Relaxed structures: Mg3Sc3Rh2

One point defect at a time was put into Mg3Sc3Rh2: Mg vacancy; Sc-on-Mg antisite; Sc vacancy. The perfect cell has 24 atoms. Its lattice was held, and the atoms relaxed.

Mg3Sc3Rh2 (P-62m), relaxed in r2SCAN:
{"group": "P-62m", "cell": {"a": 7.51, "c": 3.241}, "sites": [["Mg", "3g", 0, 0.2324, 0.5], ["Rh", "2d", "1/3", "2/3", 0.5], ["Sc", "3f", 0, 0.5729, 0]]}

Mg3Sc3Rh2 (P-62m), relaxed in PBEsol:
{"group": "P-62m", "cell": {"a": 7.443, "c": 3.224}, "sites": [["Mg", "3g", 0, 0.2335, 0.5], ["Rh", "2d", "1/3", "2/3", 0.5], ["Sc", "3f", 0, 0.5736, 0]]}

A neutral Mg vacancy in Mg3Sc3Rh2 (P-62m), 24-atom cell, relaxed in r2SCAN:
{"group": "Amm2", "cell": {"a": 9.723, "b": 13.008, "c": 7.51}, "sites": [["Mg", "4c", 0.1638, 0, 0.226], ["Mg", "4e", 0.5, 0.113, 0.8857], ["Mg", "8f", 0.1686, 0.1158, 0.8794], ["Rh", "4e", 0.5, 0.1778, 0.5112], ["Rh", "8f", 0.1689, 0.166, 0.5018], ["Sc", "2a", 0, 0, 0.5689], ["Sc", "4c", 0.3377, 0, 0.5609], ["Sc", "4d", 0, 0.213, 0.2133], ["Sc", "8f", 0.333, 0.2098, 0.2198]]}

A neutral Mg vacancy in Mg3Sc3Rh2 (P-62m), 24-atom cell, relaxed in PBEsol:
{"group": "Amm2", "cell": {"a": 9.673, "b": 12.891, "c": 7.443}, "sites": [["Mg", "4c", 0.3345, 0, 0.773], ["Mg", "4d", 0, 0.1132, 0.1132], ["Mg", "8f", 0.3313, 0.1165, 0.1216], ["Rh", "4d", 0, 0.1763, 0.4875], ["Rh", "8f", 0.3312, 0.1665, 0.4986], ["Sc", "2b", 0.5, 0, 0.4311], ["Sc", "4c", 0.162, 0, 0.439], ["Sc", "4e", 0.5, 0.2125, 0.7873], ["Sc", "8f", 0.1663, 0.2093, 0.7803]]}

A neutral Sc-on-Mg antisite in Mg3Sc3Rh2 (P-62m), 24-atom cell, relaxed in r2SCAN:
{"group": "Amm2", "cell": {"a": 9.723, "b": 13.008, "c": 7.51}, "sites": [["Mg", "4c", 0.1651, 0, 0.2366], ["Mg", "4e", 0.5, 0.1173, 0.8817], ["Mg", "8f", 0.1669, 0.1155, 0.8889], ["Rh", "4e", 0.5, 0.1609, 0.4902], ["Rh", "8f", 0.1662, 0.1659, 0.4977], ["Sc", "2a", 0, 0, 0.5788], ["Sc", "2b", 0.5, 0, 0.2351], ["Sc", "4c", 0.3307, 0, 0.5803], ["Sc", "4d", 0, 0.2157, 0.2134], ["Sc", "8f", 0.3309, 0.2162, 0.2089]]}

A neutral Sc-on-Mg antisite in Mg3Sc3Rh2 (P-62m), 24-atom cell, relaxed in PBEsol:
{"group": "Amm2", "cell": {"a": 9.673, "b": 12.891, "c": 7.443}, "sites": [["Mg", "4c", 0.3333, 0, 0.7631], ["Mg", "4d", 0, 0.1177, 0.118], ["Mg", "8f", 0.3335, 0.1163, 0.1128], ["Rh", "4d", 0, 0.1612, 0.5089], ["Rh", "8f", 0.3338, 0.1661, 0.5017], ["Sc", "2a", 0, 0, 0.7637], ["Sc", "2b", 0.5, 0, 0.4219], ["Sc", "4c", 0.1692, 0, 0.4192], ["Sc", "4e", 0.5, 0.2147, 0.7868], ["Sc", "8f", 0.1687, 0.2157, 0.7911]]}

A neutral Sc vacancy in Mg3Sc3Rh2 (P-62m), 24-atom cell, relaxed in r2SCAN:
{"group": "Amm2", "cell": {"a": 9.723, "b": 13.008, "c": 7.51}, "sites": [["Mg", "2b", 0.5, 0, 0.2337], ["Mg", "4c", 0.1508, 0, 0.2577], ["Mg", "4e", 0.5, 0.1155, 0.8807], ["Mg", "8f", 0.1637, 0.1147, 0.8824], ["Rh", "4e", 0.5, 0.1645, 0.4999], ["Rh", "8f", 0.1685, 0.1719, 0.4937], ["Sc", "4c", 0.3314, 0, 0.5744], ["Sc", "4d", 0, 0.2159, 0.2058], ["Sc", "8f", 0.3325, 0.2132, 0.2128]]}

A neutral Sc vacancy in Mg3Sc3Rh2 (P-62m), 24-atom cell, relaxed in PBEsol:
{"group": "Amm2", "cell": {"a": 9.673, "b": 12.891, "c": 7.443}, "sites": [["Mg", "2b", 0.5, 0, 0.7653], ["Mg", "4c", 0.1507, 0, 0.7404], ["Mg", "4e", 0.5, 0.1162, 0.1198], ["Mg", "8f", 0.1632, 0.1151, 0.1198], ["Rh", "4e", 0.5, 0.1648, 0.5002], ["Rh", "8f", 0.1681, 0.1718, 0.505], ["Sc", "4c", 0.3317, 0, 0.425], ["Sc", "4d", 0, 0.215, 0.794], ["Sc", "8f", 0.3323, 0.2127, 0.7876]]}
